Relaxed structures: Ti3Zn

In Ti3Zn, every Ti atom was replaced by Zr, Nb or Hf. Each began in the structure of Ti3Zn, and the atoms and the lattice relaxed within its symmetry.

Hf3Zn (Pmm2), held on the lattice of Ti3Zn, relaxed in PBEsol (VASP):
{"group": "Pmm2", "cell": {"a": 2.777, "b": 4.656, "c": 4.885}, "sites": [["Hf", "1b", 0, 0.5, 0.1712], ["Hf", "1c", 0.5, 0, 0.3191], ["Hf", "1d", 0.5, 0.5, 0.6822], ["Zn", "1a", 0, 0, 0.8276]]}
